Relaxed structures: Pb2Cd2SeTe3

In Pb2Cd2SeTe3, a fraction x of the Pb atoms was replaced by Sn. Every composition used one cell of 8 atoms with 2 of these sites, and the atoms and the lattice relaxed.

Pb2Cd2SeTe3 (Pm), relaxed in PBEsol (our DFT code):
{"group": "Pm", "cell": {"a": 7.621, "b": 4.407, "c": 8.354, "beta": 107.57}, "sites": [["Cd", "1a", 0.8648, 0, 0.4243], ["Cd", "1b", 0.3387, 0.5, 0.4368], ["Pb", "1a", 0.71, 0, 0.9871], ["Pb", "1b", 0.1992, 0.5, 0.9941], ["Se", "1b", 0.9751, 0.5, 0.2978], ["Te", "1a", 0.473, 0, 0.2949], ["Te", "1a", 0.9715, 0, 0.7761], ["Te", "1b", 0.4677, 0.5, 0.7888]]}

Pb2Cd2SeTe3 (Pm), relaxed in MS0 (VASP):
{"group": "Pm", "cell": {"a": 7.7, "b": 4.457, "c": 8.43, "beta": 107.7}, "sites": [["Cd", "1a", 0.8649, 0, 0.4259], ["Cd", "1b", 0.3409, 0.5, 0.4337], ["Pb", "1a", 0.7055, 0, 0.9839], ["Pb", "1b", 0.1992, 0.5, 0.9888], ["Se", "1b", 0.9774, 0.5, 0.3041], ["Te", "1a", 0.475, 0, 0.2978], ["Te", "1a", 0.9697, 0, 0.7785], ["Te", "1b", 0.4674, 0.5, 0.7872]]}

Pb2Cd2SeTe3 (Pm), relaxed in r2SCAN+rVV10 (our DFT code):
{"group": "Pm", "cell": {"a": 7.651, "b": 4.425, "c": 8.424, "beta": 107.49}, "sites": [["Cd", "1a", 0.8647, 0, 0.4248], ["Cd", "1b", 0.3381, 0.5, 0.4372], ["Pb", "1a", 0.7099, 0, 0.9857], ["Pb", "1b", 0.1992, 0.5, 0.9918], ["Se", "1b", 0.9752, 0.5, 0.2998], ["Te", "1a", 0.4732, 0, 0.2969], ["Te", "1a", 0.9712, 0, 0.7755], ["Te", "1b", 0.4685, 0.5, 0.7883]]}

SnPbCd2SeTe3 (Pm), relaxed in PBEsol (our DFT code):
{"group": "Pm", "cell": {"a": 7.59, "b": 4.383, "c": 8.312, "beta": 107.51}, "sites": [["Cd", "1a", 0.8632, 0, 0.4167], ["Cd", "1b", 0.3432, 0.5, 0.4426], ["Pb", "1b", 0.1943, 0.5, 0.9994], ["Se", "1b", 0.9798, 0.5, 0.2968], ["Sn", "1a", 0.7112, 0, 0.9818], ["Te", "1a", 0.4713, 0, 0.2932], ["Te", "1a", 0.9643, 0, 0.7738], ["Te", "1b", 0.4728, 0.5, 0.7957]]}

SnPbCd2SeTe3 (Pm), relaxed in MS0 (VASP):
{"group": "Pm", "cell": {"a": 7.671, "b": 4.434, "c": 8.367, "beta": 107.41}, "sites": [["Cd", "1a", 0.8574, 0, 0.4146], ["Cd", "1b", 0.3426, 0.5, 0.442], ["Pb", "1b", 0.196, 0.5, 0.9944], ["Se", "1b", 0.9807, 0.5, 0.3023], ["Sn", "1a", 0.7117, 0, 0.9805], ["Te", "1a", 0.4694, 0, 0.2958], ["Te", "1a", 0.9652, 0, 0.7748], ["Te", "1b", 0.477, 0.5, 0.7955]]}

SnPbCd2SeTe3 (Pm), relaxed in r2SCAN+rVV10 (our DFT code):
{"group": "Pm", "cell": {"a": 7.622, "b": 4.401, "c": 8.395, "beta": 107.32}, "sites": [["Cd", "1a", 0.8623, 0, 0.4152], ["Cd", "1b", 0.3436, 0.5, 0.4443], ["Pb", "1b", 0.1931, 0.5, 0.9993], ["Se", "1b", 0.9821, 0.5, 0.301], ["Sn", "1a", 0.7104, 0, 0.976], ["Te", "1a", 0.4713, 0, 0.2962], ["Te", "1a", 0.9649, 0, 0.7725], ["Te", "1b", 0.4724, 0.5, 0.7955]]}

Sn2Cd2SeTe3 (Pm), relaxed in PBEsol (our DFT code):
{"group": "Pm", "cell": {"a": 7.536, "b": 4.361, "c": 8.276, "beta": 107.57}, "sites": [["Cd", "1a", 0.864, 0, 0.4228], ["Cd", "1b", 0.3386, 0.5, 0.4371], ["Se", "1b", 0.9733, 0.5, 0.2932], ["Sn", "1a", 0.7113, 0, 0.9881], ["Sn", "1b", 0.1994, 0.5, 0.9952], ["Te", "1a", 0.4704, 0, 0.289], ["Te", "1a", 0.9729, 0, 0.7803], ["Te", "1b", 0.47, 0.5, 0.7943]]}

Sn2Cd2SeTe3 (Pm), relaxed in MS0 (VASP):
{"group": "Pm", "cell": {"a": 7.627, "b": 4.41, "c": 8.337, "beta": 107.72}, "sites": [["Cd", "1a", 0.8662, 0, 0.4243], ["Cd", "1b", 0.3415, 0.5, 0.4331], ["Se", "1b", 0.9769, 0.5, 0.2993], ["Sn", "1a", 0.7038, 0, 0.984], ["Sn", "1b", 0.1992, 0.5, 0.9926], ["Te", "1a", 0.4745, 0, 0.2919], ["Te", "1a", 0.9709, 0, 0.7831], ["Te", "1b", 0.467, 0.5, 0.7917]]}

Sn2Cd2SeTe3 (Pm), relaxed in r2SCAN+rVV10 (our DFT code):
{"group": "Pm", "cell": {"a": 7.57, "b": 4.383, "c": 8.371, "beta": 107.44}, "sites": [["Cd", "1a", 0.8632, 0, 0.4231], ["Cd", "1b", 0.3378, 0.5, 0.4364], ["Se", "1b", 0.9744, 0.5, 0.2995], ["Sn", "1a", 0.7103, 0, 0.9844], ["Sn", "1b", 0.1996, 0.5, 0.9909], ["Te", "1a", 0.471, 0, 0.2929], ["Te", "1a", 0.9727, 0, 0.7797], ["Te", "1b", 0.4709, 0.5, 0.7931]]}
